Crystal record: Ir7Ni2 (P-31m)

This crystal was derived from Co7Ni2 (P-31m) by replacing Co by Ir.

How was it computed?
r2SCAN: meta-GGA DFT (our DFT code), gave the structure
HSE06: hybrid DFT (our DFT code), relaxed for itself
PBEsol: plane-wave DFT (our DFT code), relaxed for itself

Computing times, on virtual CPUs of a shared AMD EPYC server
Method | k-points | One run
r2SCAN (our DFT code) | 9×9×6 | 88 s on 1 CPU
PBEsol (our DFT code) | 9×9×6 | 44 s on 1 CPU
v2-sregTM (VASP) | 9×9×6 | not given
r2SCAN+rVV10 (our DFT code) | 9×9×6 | 48 s on 1 CPU
HSE06 (our DFT code) | 9×9×6 | 56 s on 12 CPUs
HISS (our DFT code) | 9×9×6 | 49 s on 12 CPUs
PBEsol+DMFT (w2dynamics) | 10×10×6 | not given
One run is the wall time to compute the 9-atom cell from scratch, at fixed geometry with those k-points, plus any analysis of its bands, orbitals and charges, which differs between methods. DMFT's k-points and times are for primitive cells, which can have fewer atoms, and one run covers its bands and all the iterations of its loop.

The properties listed below are for a state with no moment on Ni. HSE06 tends to make a metal's bands too wide and its moments too large, so a GGA is often nearer to measurement. The density of states is a broadened average over interpolated bands, and can be 20% or more from the value at the Fermi level itself.

Where are the atoms?
The crystal is trigonal (P-31m). Its primitive cell in JSON:
{"lattice_angstrom": [[4.654, 0.0, 0.0], [-2.327, 4.0305, 0.0], [0.0, 0.0, 6.4897]], "species": ["Ir", "Ir", "Ir", "Ir", "Ir", "Ir", "Ir", "Ni", "Ni"], "fractional": [[0.0, 0.0, 0.0], [0.333, 0.0, 0.3278], [0.667, 0.0, 0.6722], [0.0, 0.333, 0.3278], [0.0, 0.667, 0.6722], [0.667, 0.667, 0.3278], [0.333, 0.333, 0.6722], [0.3333, 0.6667, 0.0], [0.6667, 0.3333, 0.0]]}

What does the calculation predict?
Property | Method and value
Formation energy (eV/atom) | r2SCAN gives 0.052, HSE06 gives 0.099, PBEsol gives 0.044
Volume per atom (Å³) | r2SCAN gives 13.53, HSE06 gives 13.34, PBEsol gives 13.38
Bulk modulus (GPa) | r2SCAN gives 341, PBEsol gives 350
Density of states at E_F (states/eV per atom) | r2SCAN gives 1.18, HSE06 gives 0.80, PBEsol gives 1.24

It has no band gap in r2SCAN, and the states at the Fermi level are mainly Ir d and Ni d. It has none in HSE06 or HISS either. Dynamical mean-field theory (PBEsol+DMFT in w2dynamics; U = 8.5 eV and J = 0.93 eV on Ni d) describes the paramagnet at 600 K. Such results depend on U and J. The paramagnet is a Fermi liquid. It has a mass enhancement of 1.2 and no large unscreened d moment.

What is known of its stability?
At 0 K, PBEsol finds no imaginary vibration at the zone centre. In r2SCAN it is unstable against its elements.